Crystal record: Rb2BaSrI6 (R3)

Rb2BaSrI6 was derived from K2BaSrI6 (R3) by replacing K by Rb.

Structure relaxed by r2SCAN in our DFT code. Relaxed separately: PBEsol (our DFT code) and the machine-learned potential MACE-MPA-0.

Computing times, on virtual CPUs of a shared AMD EPYC server
Method | k-points | One run
r2SCAN (our DFT code) | 4×4×4 | 1.9 min on 1 CPU
PBEsol (our DFT code) | 4×4×4 | 62 s on 1 CPU
SCAN+rVV10 (VASP) | 4×4×4 | not given
r2SCAN+D4 (our DFT code) | 4×4×4 | 63 s on 1 CPU
HSE06 (our DFT code) | 2×2×2 | 47 s on 2 CPUs
DD-RSH-CAM (VASP) | 2×2×2 | not given
MACE-MPA-0 | n/a | under 1 s on 1 CPU
One run is the wall time to compute the 10-atom cell from scratch, at fixed geometry with those k-points, plus any analysis of its bands, orbitals and charges, which differs between methods. One run of DD-RSH-CAM (VASP) leaves out the run for its permittivity.

Spin-orbit coupling is left out of the properties listed below, though the crystal holds I. The formation energy's elemental references include the I2 molecule.

data_Rb2BaSrI6
_symmetry_space_group_name_H-M 'R3'
_symmetry_Int_Tables_number 146
_cell_length_a 8.977
_cell_length_b 8.977
_cell_length_c 22.779
_cell_angle_alpha 90
_cell_angle_beta 90
_cell_angle_gamma 120
loop_
_atom_site_label
_atom_site_fract_x
_atom_site_fract_y
_atom_site_fract_z
Rb1 0 0 0.9917
Rb2 0 0 0.4898
Sr1 0 0 0.7014
I1 0.326 0.055 0.1083
I2 0.2906 0.3593 0.2778
Ba1 0 0 0.203

Rb has 6 I at 3.66 to 3.80 Å; Ba has 6 I at 3.42 to 3.47 Å; Sr has 6 I at 3.28 to 3.31 Å.

Band gap (eV): r2SCAN gives 4.67, PBEsol gives 4.02
Formation energy (eV/atom): r2SCAN gives −2.030, PBEsol gives −1.817, MACE-MPA-0 gives −1.803
Volume per atom (Å³): r2SCAN gives 52.99, PBEsol gives 50.55, MACE-MPA-0 gives 54.23
Mean static permittivity: r2SCAN gives 5.8, PBEsol gives 6.3
Bulk modulus (GPa): PBEsol gives 13, MACE-MPA-0 gives 14
Harmonic-mean electron mass (m_e): r2SCAN gives 0.359, PBEsol gives 0.332

In r2SCAN the gap is direct; the valence edge is mainly I p. The hybrid DD-RSH-CAM in the program VASP disagrees on the band gap, giving 6.54 eV.

At 0 K, r2SCAN finds no imaginary vibration at the zone centre.